Relaxed structures: Pt3TeS3Se2

In Pt3TeS3Se2, one Pt atom in 9 (next to 3 S, 1 Se and 2 Te) was replaced by Fe or In. All runs used one cell of 27 atoms, in which the atoms and the lattice relaxed.

Pt3TeS3Se2 (Cm), relaxed in rev-vdW-DF2 (VASP):
{"group": "Cm", "cell": {"a": 11.739, "b": 3.742, "c": 8.127, "beta": 93.63}, "sites": [["Pt", "2a", 0.0508, 0.5, 0.1107], ["Pt", "2a", 0.2206, 0, 0.4531], ["Pt", "2a", 0.3834, 0.5, 0.7816], ["S", "2a", 0.031, 0, 0.3049], ["S", "2a", 0.1915, 0.5, 0.6457], ["S", "2a", 0.3565, 0, 0.9694], ["Se", "2a", 0.083, 0, 0.9114], ["Se", "2a", 0.4197, 0, 0.5847], ["Te", "2a", 0.2635, 0.5, 0.2385]]}

Fe substituting for Pt (next to 3 S, 1 Se and 2 Te) in Pt3TeS3Se2 (Cm), 1 in 9, spin-polarized, relaxed in rev-vdW-DF2 (VASP):
27
Lattice="-5.8526 -5.5725 -0.2868 5.8526 -5.5725 0.2868 -0.971 0 8.0309" pbc="T T T"
Pt 0.497 -9.297 0.937
Pt 0.508 -5.572 0.903
Pt 0.497 -1.848 0.937
Te -3.006 -7.336 1.85
Te -3.006 -3.809 1.85
Te 2.882 -5.572 2.066
S -5.691 -5.572 2.253
S 0.077 -7.431 2.455
S 0.077 -3.714 2.455
Fe -3.76 -5.572 3.547
Pt 2.138 -7.442 3.763
Pt 2.138 -3.703 3.763
Se -1.509 -9.287 4.649
Se -1.605 -5.572 4.583
Se -1.509 -1.858 4.649
S -4.221 -7.326 4.918
S -4.221 -3.819 4.918
S 1.602 -5.572 5.299
Pt -2.141 -7.421 6.194
Pt -2.141 -3.724 6.194
Pt 3.722 -5.572 6.502
Se -5.765 -5.572 7.087
Se 0.094 -7.446 7.35
Se 0.094 -3.699 7.35
S -2.629 -9.289 7.718
S -2.614 -5.572 7.694
S -2.629 -1.856 7.718

In substituting for Pt (next to 3 S, 1 Se and 2 Te) in Pt3TeS3Se2 (Cm), 1 in 9, relaxed in rev-vdW-DF2 (VASP):
27
Lattice="-5.9846 -5.6095 -0.2405 5.9846 -5.6095 0.2405 -1.0649 0 8.1849" pbc="T T T"
Pt 0.502 -9.346 0.905
Pt 0.459 -5.61 0.944
Pt 0.502 -1.873 0.905
Te -3.071 -7.536 1.771
Te -3.071 -3.683 1.771
S -6.086 -5.61 2.114
Te 2.852 -5.61 2.063
S 0.081 -7.492 2.487
S 0.081 -3.727 2.487
Pt 2.183 -7.468 3.797
In -4.052 -5.61 3.77
Pt 2.183 -3.751 3.797
Se -1.584 -9.332 4.744
Se -1.584 -1.887 4.744
Se -1.51 -5.61 4.835
S -4.383 -7.664 5.25
S 1.693 -5.61 5.347
S -4.383 -3.555 5.25
Pt -2.215 -7.49 6.353
Pt -2.215 -3.729 6.353
Pt 3.811 -5.61 6.543
Se -5.962 -5.61 7.26
Se -0.008 -7.451 7.533
Se -0.008 -3.768 7.533
S -2.699 -9.38 7.826
S -2.741 -5.61 7.844
S -2.699 -1.839 7.826
